Crystal record: YInP2O8 (I-4m2)

YInP2O8 was derived from YPO4 (I41/amd) by replacing 50% of the Y by In in an ordered pattern.

How was it computed?
Structure relaxed by r2SCAN in the program VASP. Also run on that structure: the hybrid HSE06 (VASP). Relaxed separately: PBEsol (VASP).

Computing times, on virtual CPUs of a shared Intel Xeon server
Method | k-points | One run
r2SCAN (VASP) | 6×6×6 | 3.9 min on 1 CPU
PBEsol (VASP) | 6×6×6 | 2.4 min on 1 CPU
mBJ (VASP) | 6×6×6 | 5.7 min on 1 CPU
TASK (VASP) | 6×6×6 | 5.5 min on 1 CPU
revM11 (VASP) | 3×3×3 | 12 min on 6 CPUs
HSE06 (VASP) | 3×3×3 | 7.8 min on 6 CPUs
HSE06+BSE (VASP) | 5×5×5 | 17 min on 16 CPUs
One run is the wall time to compute the 12-atom cell from scratch, at fixed geometry with those k-points, plus any analysis of its bands, orbitals and charges, which differs between methods. The time of a method with +BSE in its name includes its semilocal bands and screening, but not the run whose gap it borrows.

The formation energy's elemental references include orthorhombic P. The thermal expansion is from quasi-harmonic theory to first order, for the perfect crystal. Against 74 measured crystals, r2SCAN's mean coefficient was typically 10% off, and one time in ten 30% or more. PBEsol's was no worse, at 9% and 21%. The phonons were computed in supercells, with k-meshes of their own. The learned potential's expansion is only a rough guide: typically 10% off PBEsol's, and at times a third or more.

Where are the atoms?
Tetragonal, I-4m2 (No. 119), with a = 6.806 Å, c = 5.957 Å
O 8i (0, 0.177, 0.339), 8i (0.326, 0, 0.086)
P 2b (0, 0, 1/2), 2d (1/2, 0, 1/4)
In 2c (0, 1/2, 1/4)
Y 2a (0, 0, 0)

What is known of its stability?
At 0 K, r2SCAN finds no imaginary vibration at the zone centre. Its r2SCAN energy of mixing from YPO4 and InPO4 in the I41/amd structure is +9 meV/atom.

What does the calculation predict?
Method | Band gap (eV) | Formation energy (eV/atom) | Volume per atom (Å³) | Mean linear thermal expansion coefficient at 300 K (10⁻⁶/K)
r2SCAN | 4.12 | −2.803 | 11.50 | 5.33
HSE06 | 5.30 | n/a | n/a | n/a
PBEsol | 3.38 | −2.612 | 11.50 | 5.64

In r2SCAN the gap is direct; the valence edge is mainly O p; the conduction edge is mainly In s and O s. revM11 typically makes a semiconductor's gap 4.3 eV too wide. The hybrid revM11 in the program VASP disagrees on the band gap, giving 11.30 eV. Excitons were added by the Bethe-Salpeter equation (HSE06+BSE, in VASP), on PBEsol bands moved rigidly to the gap of HSE06. The equation's k-mesh and limited bands can put its refractive index 5% off, or 10% near the absorption edge. HSE06's gap is often 1 to 3 eV too narrow in a wide-gap crystal, and about 1 eV in a thin film, which puts the excitons too low by as much, and an index up to 15% too high. In HSE06+BSE, the mean refractive index at 589 nm is 1.87.